Relaxed structures: Ga2NSb

Hydrostatic pressure was applied to Ga2NSb. The atoms and the lattice relaxed at each pressure.

Ga2NSb (Pmc21), relaxed in r2SCAN (our DFT code):
{"group": "Pmc2_1", "cell": {"a": 3.694, "b": 6.617, "c": 6.127}, "sites": [["Ga", "2a", 0, 0.3859, 0.4474], ["Ga", "2b", 0.5, 0.2349, 0.0503], ["N", "2a", 0, 0.3641, 0.1252], ["Sb", "2b", 0.5, 0.1646, 0.6272]]}

Ga2NSb (Pmc21), relaxed in PBEsol (our DFT code):
{"group": "Pmc2_1", "cell": {"a": 3.641, "b": 6.653, "c": 6.123}, "sites": [["Ga", "2a", 0, 0.3877, 0.4461], ["Ga", "2b", 0.5, 0.2368, 0.0512], ["N", "2a", 0, 0.365, 0.1249], ["Sb", "2b", 0.5, 0.161, 0.6279]]}

Ga2NSb (Pmc21), relaxed in SOGGA (VASP):
{"group": "Pmc2_1", "cell": {"a": 3.619, "b": 6.629, "c": 6.111}, "sites": [["Ga", "2a", 0, 0.3887, 0.4446], ["Ga", "2b", 0.5, 0.2374, 0.0521], ["N", "2a", 0, 0.3651, 0.1246], ["Sb", "2b", 0.5, 0.1603, 0.6286]]}

Ga2NSb (Pmc21), relaxed in HSE06 (our DFT code):
{"group": "Pmc2_1", "cell": {"a": 3.694, "b": 6.608, "c": 6.118}, "sites": [["Ga", "2a", 0, 0.3857, 0.447], ["Ga", "2b", 0.5, 0.2355, 0.0509], ["N", "2a", 0, 0.3645, 0.1248], ["Sb", "2b", 0.5, 0.1636, 0.6274]]}

Ga2NSb (Pmc21), relaxed in HSEsol+SOC (our DFT code):
{"group": "Pmc2_1", "cell": {"a": 3.653, "b": 6.549, "c": 6.074}, "sites": [["Ga", "2a", 0, 0.3856, 0.4464], ["Ga", "2b", 0.5, 0.2359, 0.051], ["N", "2a", 0, 0.3645, 0.1246], ["Sb", "2b", 0.5, 0.1628, 0.628]]}

Ga2NSb (Pmc21), relaxed in LDA (SIESTA):
{"group": "Pmc2_1", "cell": {"a": 3.64, "b": 6.607, "c": 6.097}, "sites": [["Ga", "2a", 0, 0.3872, 0.447], ["Ga", "2b", 0.5, 0.2349, 0.0504], ["N", "2a", 0, 0.3638, 0.125], ["Sb", "2b", 0.5, 0.1625, 0.6276]]}

Ga2NSb (Pmc21), at 2 GPa, relaxed in r2SCAN (our DFT code):
{"group": "Pmc2_1", "cell": {"a": 3.665, "b": 6.563, "c": 6.095}, "sites": [["Ga", "2a", 0, 0.3854, 0.4469], ["Ga", "2b", 0.5, 0.2349, 0.0504], ["N", "2a", 0, 0.3637, 0.1247], ["Sb", "2b", 0.5, 0.1638, 0.6279]]}

Ga2NSb (Pmc21), at 2 GPa, relaxed in PBEsol (our DFT code):
{"group": "Pmc2_1", "cell": {"a": 3.611, "b": 6.597, "c": 6.092}, "sites": [["Ga", "2a", 0, 0.3872, 0.4455], ["Ga", "2b", 0.5, 0.2365, 0.0512], ["N", "2a", 0, 0.3647, 0.1245], ["Sb", "2b", 0.5, 0.1602, 0.6287]]}

Ga2NSb (Pmc21), at 2 GPa, relaxed in SOGGA (VASP):
{"group": "Pmc2_1", "cell": {"a": 3.587, "b": 6.577, "c": 6.083}, "sites": [["Ga", "2a", 0, 0.3882, 0.4441], ["Ga", "2b", 0.5, 0.2371, 0.052], ["N", "2a", 0, 0.3649, 0.1244], ["Sb", "2b", 0.5, 0.1594, 0.6295]]}

Ga2NSb (Pmc21), at 2 GPa, relaxed in HSE06 (our DFT code):
{"group": "Pmc2_1", "cell": {"a": 3.662, "b": 6.559, "c": 6.088}, "sites": [["Ga", "2a", 0, 0.3852, 0.4464], ["Ga", "2b", 0.5, 0.2357, 0.051], ["N", "2a", 0, 0.3644, 0.1244], ["Sb", "2b", 0.5, 0.1626, 0.6282]]}

Ga2NSb (Pmc21), at 2 GPa, relaxed in HSEsol+SOC (our DFT code):
{"group": "Pmc2_1", "cell": {"a": 3.623, "b": 6.502, "c": 6.048}, "sites": [["Ga", "2a", 0, 0.3852, 0.4458], ["Ga", "2b", 0.5, 0.236, 0.0511], ["N", "2a", 0, 0.3644, 0.1242], ["Sb", "2b", 0.5, 0.1619, 0.6288]]}

Ga2NSb (Pmc21), at 2 GPa, relaxed in LDA (SIESTA):
{"group": "Pmc2_1", "cell": {"a": 3.608, "b": 6.557, "c": 6.068}, "sites": [["Ga", "2a", 0, 0.3868, 0.4465], ["Ga", "2b", 0.5, 0.2348, 0.0503], ["N", "2a", 0, 0.3637, 0.1247], ["Sb", "2b", 0.5, 0.1616, 0.6284]]}

Ga2NSb (Pmc21), at 4 GPa, relaxed in r2SCAN (our DFT code):
{"group": "Pmc2_1", "cell": {"a": 3.638, "b": 6.515, "c": 6.065}, "sites": [["Ga", "2a", 0, 0.3849, 0.4464], ["Ga", "2b", 0.5, 0.2349, 0.0506], ["N", "2a", 0, 0.3635, 0.1244], ["Sb", "2b", 0.5, 0.1631, 0.6286]]}

Ga2NSb (Pmc21), at 4 GPa, relaxed in PBEsol (our DFT code):
{"group": "Pmc2_1", "cell": {"a": 3.579, "b": 6.55, "c": 6.066}, "sites": [["Ga", "2a", 0, 0.3868, 0.445], ["Ga", "2b", 0.5, 0.2364, 0.0511], ["N", "2a", 0, 0.3646, 0.1243], ["Sb", "2b", 0.5, 0.1593, 0.6296]]}

Ga2NSb (Pmc21), at 4 GPa, relaxed in SOGGA (VASP):
{"group": "Pmc2_1", "cell": {"a": 3.554, "b": 6.534, "c": 6.059}, "sites": [["Ga", "2a", 0, 0.3878, 0.4436], ["Ga", "2b", 0.5, 0.2371, 0.0517], ["N", "2a", 0, 0.3651, 0.1241], ["Sb", "2b", 0.5, 0.1583, 0.6305]]}

Ga2NSb (Pmc21), at 4 GPa, relaxed in HSE06 (our DFT code):
{"group": "Pmc2_1", "cell": {"a": 3.633, "b": 6.515, "c": 6.06}, "sites": [["Ga", "2a", 0, 0.3848, 0.4459], ["Ga", "2b", 0.5, 0.2358, 0.0512], ["N", "2a", 0, 0.3643, 0.1241], ["Sb", "2b", 0.5, 0.1617, 0.6289]]}

Ga2NSb (Pmc21), at 4 GPa, relaxed in HSEsol+SOC (our DFT code):
{"group": "Pmc2_1", "cell": {"a": 3.598, "b": 6.46, "c": 6.021}, "sites": [["Ga", "2a", 0, 0.3847, 0.4454], ["Ga", "2b", 0.5, 0.2362, 0.0512], ["N", "2a", 0, 0.3644, 0.124], ["Sb", "2b", 0.5, 0.161, 0.6295]]}

Ga2NSb (Pmc21), at 4 GPa, relaxed in LDA (SIESTA):
{"group": "Pmc2_1", "cell": {"a": 3.579, "b": 6.511, "c": 6.041}, "sites": [["Ga", "2a", 0, 0.3864, 0.446], ["Ga", "2b", 0.5, 0.2347, 0.0503], ["N", "2a", 0, 0.3635, 0.1244], ["Sb", "2b", 0.5, 0.1608, 0.6292]]}

Ga2NSb (Pmc21), at 6 GPa, relaxed in r2SCAN (our DFT code):
{"group": "Pmc2_1", "cell": {"a": 3.613, "b": 6.472, "c": 6.037}, "sites": [["Ga", "2a", 0, 0.3845, 0.446], ["Ga", "2b", 0.5, 0.235, 0.0507], ["N", "2a", 0, 0.3633, 0.1241], ["Sb", "2b", 0.5, 0.1624, 0.6292]]}

Ga2NSb (Pmc21), at 6 GPa, relaxed in PBEsol (our DFT code):
{"group": "Pmc2_1", "cell": {"a": 3.55, "b": 6.508, "c": 6.042}, "sites": [["Ga", "2a", 0, 0.3863, 0.4446], ["Ga", "2b", 0.5, 0.2363, 0.0509], ["N", "2a", 0, 0.3647, 0.1241], ["Sb", "2b", 0.5, 0.1584, 0.6305]]}

Ga2NSb (Pmc21), at 6 GPa, relaxed in SOGGA (VASP):
{"group": "Pmc2_1", "cell": {"a": 3.524, "b": 6.495, "c": 6.037}, "sites": [["Ga", "2a", 0, 0.3873, 0.4431], ["Ga", "2b", 0.5, 0.2369, 0.0515], ["N", "2a", 0, 0.3653, 0.124], ["Sb", "2b", 0.5, 0.1573, 0.6314]]}

Ga2NSb (Pmc21), at 6 GPa, relaxed in HSE06 (our DFT code):
{"group": "Pmc2_1", "cell": {"a": 3.607, "b": 6.474, "c": 6.034}, "sites": [["Ga", "2a", 0, 0.3844, 0.4454], ["Ga", "2b", 0.5, 0.236, 0.0513], ["N", "2a", 0, 0.3643, 0.1238], ["Sb", "2b", 0.5, 0.1608, 0.6295]]}

Ga2NSb (Pmc21), at 6 GPa, relaxed in HSEsol+SOC (our DFT code):
{"group": "Pmc2_1", "cell": {"a": 3.574, "b": 6.421, "c": 5.997}, "sites": [["Ga", "2a", 0, 0.3842, 0.445], ["Ga", "2b", 0.5, 0.2364, 0.0512], ["N", "2a", 0, 0.3644, 0.1237], ["Sb", "2b", 0.5, 0.1603, 0.6301]]}

Ga2NSb (Pmc21), at 6 GPa, relaxed in LDA (SIESTA):
{"group": "Pmc2_1", "cell": {"a": 3.55, "b": 6.471, "c": 6.017}, "sites": [["Ga", "2a", 0, 0.3861, 0.4455], ["Ga", "2b", 0.5, 0.2346, 0.0503], ["N", "2a", 0, 0.3635, 0.1242], ["Sb", "2b", 0.5, 0.16, 0.63]]}

Ga2NSb (Pmc21), at 8 GPa, relaxed in r2SCAN (our DFT code):
{"group": "Pmc2_1", "cell": {"a": 3.59, "b": 6.433, "c": 6.013}, "sites": [["Ga", "2a", 0, 0.3841, 0.4456], ["Ga", "2b", 0.5, 0.2352, 0.0507], ["N", "2a", 0, 0.3632, 0.1238], ["Sb", "2b", 0.5, 0.1617, 0.6298]]}

Ga2NSb (Pmc21), at 8 GPa, relaxed in PBEsol (our DFT code):
{"group": "Pmc2_1", "cell": {"a": 3.519, "b": 6.472, "c": 6.024}, "sites": [["Ga", "2a", 0, 0.3861, 0.444], ["Ga", "2b", 0.5, 0.2362, 0.0506], ["N", "2a", 0, 0.3649, 0.1239], ["Sb", "2b", 0.5, 0.1574, 0.6315]]}

Ga2NSb (Pmc21), at 8 GPa, relaxed in SOGGA (VASP):
{"group": "Pmc2_1", "cell": {"a": 3.496, "b": 6.461, "c": 6.016}, "sites": [["Ga", "2a", 0, 0.3869, 0.4428], ["Ga", "2b", 0.5, 0.237, 0.0511], ["N", "2a", 0, 0.3656, 0.1239], ["Sb", "2b", 0.5, 0.1561, 0.6322]]}

Ga2NSb (Pmc21), at 8 GPa, relaxed in HSE06 (our DFT code):
{"group": "Pmc2_1", "cell": {"a": 3.583, "b": 6.436, "c": 6.011}, "sites": [["Ga", "2a", 0, 0.384, 0.4449], ["Ga", "2b", 0.5, 0.2362, 0.0513], ["N", "2a", 0, 0.3643, 0.1235], ["Sb", "2b", 0.5, 0.1601, 0.6302]]}

Ga2NSb (Pmc21), at 8 GPa, relaxed in HSEsol+SOC (our DFT code):
{"group": "Pmc2_1", "cell": {"a": 3.552, "b": 6.385, "c": 5.974}, "sites": [["Ga", "2a", 0, 0.3837, 0.4447], ["Ga", "2b", 0.5, 0.2367, 0.0512], ["N", "2a", 0, 0.3646, 0.1235], ["Sb", "2b", 0.5, 0.1595, 0.6307]]}

Ga2NSb (Pmc21), at 8 GPa, relaxed in LDA (SIESTA):
{"group": "Pmc2_1", "cell": {"a": 3.524, "b": 6.435, "c": 5.996}, "sites": [["Ga", "2a", 0, 0.3858, 0.445], ["Ga", "2b", 0.5, 0.2347, 0.0502], ["N", "2a", 0, 0.3637, 0.124], ["Sb", "2b", 0.5, 0.1592, 0.6308]]}
